Relaxed structures: Ti4Si3Ge

One point defect at a time was put into Ti4Si3Ge: Ge-on-Si antisite (site 3 of 3); Ti vacancy (site 1 of 2). The perfect cell has 32 atoms. Its lattice was held, and the atoms relaxed.

A neutral Ge-on-Si antisite (site 3 of 3) in Ti4Si3Ge (P2/m), 32-atom cell, relaxed in PBEsol:
{"group": "C2/m", "cell": {"a": 8.562, "b": 14.457, "c": 8.418, "beta": 116.67}, "sites": [["Ge", "2a", 0, 0, 0], ["Ge", "4f", 0.25, 0.25, 0.5], ["Ge", "4i", 0.2465, 0, 0.4972], ["Si", "2b", 0, 0.5, 0], ["Si", "4g", 0, 0.2514, 0], ["Si", "4h", 0, 0.1243, 0.5], ["Si", "4h", 0, 0.3744, 0.5], ["Si", "8j", 0.2392, 0.3742, 0.9979], ["Ti", "4i", 0.125, 0.5, 0.7506], ["Ti", "4i", 0.1283, 0, 0.7541], ["Ti", "8j", 0.1221, 0.3755, 0.2472], ["Ti", "8j", 0.1222, 0.1268, 0.2439], ["Ti", "8j", 0.1265, 0.2492, 0.7522]]}

A neutral Ti vacancy (site 1 of 2) in Ti4Si3Ge (P2/m), 32-atom cell, relaxed in PBEsol:
31
Lattice="4.2786 -7.2284 0.1477 4.2786 7.2284 0.1477 -4.0363 0 7.3871" pbc="T T T"
Ti 1.934 -1.802 0.081
Ti 1.934 1.802 0.081
Ti 4.084 -3.615 0.191
Ti 4.084 3.615 0.191
Ti 6.219 -1.824 0.257
Ti 4.103 0 0.251
Ti 6.219 1.824 0.257
Si 1.918 0 1.923
Si 4.146 -5.48 2.045
Si 2.004 -3.608 1.976
Si 4.067 -1.818 2.026
Si 4.067 1.818 2.026
Si 2.004 3.608 1.976
Si 4.146 5.48 2.045
Si 6.296 0 2.1
Ti 2.136 -5.444 3.836
Ti 1.931 -1.775 3.793
Ti 4.171 0 3.841
Ti 1.931 1.775 3.793
Ti 2.136 5.444 3.836
Ti 4.171 -3.587 3.853
Ti 4.171 3.587 3.853
Ge -0.045 -1.75 5.623
Si -2.167 0 5.585
Ge -0.045 1.75 5.623
Si 2.097 -3.605 5.699
Si 2.113 0 5.738
Si 2.097 3.605 5.699
Ge 4.25 -1.817 5.772
Ge 4.25 1.817 5.772
Ti 4.299 0 7.654
